Relaxed structures: InGaS2

In InGaS2, one Ga atom in 8 was replaced by Zn or Sn. All runs used one cell of 32 atoms, in which the atoms and the lattice relaxed.

Zn substituting for Ga in InGaS2 (P-6m2), 1 in 8, spin-polarized, relaxed in PBE+D3(BJ) (GPAW) (doubtful):
{"group": "P3m1", "cell": {"a": 7.496, "c": 15.427}, "sites": [["Ga", "1b", "1/3", "2/3", 0.4275], ["Ga", "3d", 0.336, 0.168, 0.4206], ["Ga", "3d", 0.3383, 0.1692, 0.5802], ["In", "1a", 0, 0, 0.0892], ["In", "1a", 0, 0, 0.909], ["In", "3d", 0, 0.5, 0.0894], ["In", "3d", 0.5001, 0.0003, 0.9091], ["S", "1a", 0, 0, 0.3561], ["S", "1a", 0, 0, 0.6422], ["S", "1c", "2/3", "1/3", 0.1708], ["S", "1c", "2/3", "1/3", 0.8279], ["S", "3d", 0.0012, 0.5006, 0.3548], ["S", "3d", 0.1666, 0.3333, 0.1707], ["S", "3d", 0.1668, 0.3335, 0.8279], ["S", "3d", 0.5013, 0.0025, 0.644], ["Zn", "1b", "1/3", "2/3", 0.587]]}

Sn substituting for Ga in InGaS2 (P-6m2), 1 in 8, relaxed in PBE+D3(BJ) (GPAW):
{"group": "P3m1", "cell": {"a": 7.528, "c": 15.674}, "sites": [["Ga", "1b", "1/3", "2/3", 0.4053], ["Ga", "3d", 0.3292, 0.1646, 0.5788], ["Ga", "3d", 0.3296, 0.1648, 0.4219], ["In", "1a", 0, 0, 0.089], ["In", "1a", 0, 0, 0.9112], ["In", "3d", 0.0007, 0.5003, 0.0892], ["In", "3d", 0.0011, 0.5005, 0.912], ["S", "1a", 0, 0, 0.3556], ["S", "1a", 0, 0, 0.6458], ["S", "1c", "2/3", "1/3", 0.1683], ["S", "1c", "2/3", "1/3", 0.833], ["S", "3d", 0.1666, 0.3332, 0.1693], ["S", "3d", 0.1669, 0.3338, 0.8314], ["S", "3d", 0.5037, 0.0074, 0.3546], ["S", "3d", 0.5075, 0.015, 0.6479], ["Sn", "1b", "1/3", "2/3", 0.5763]]}
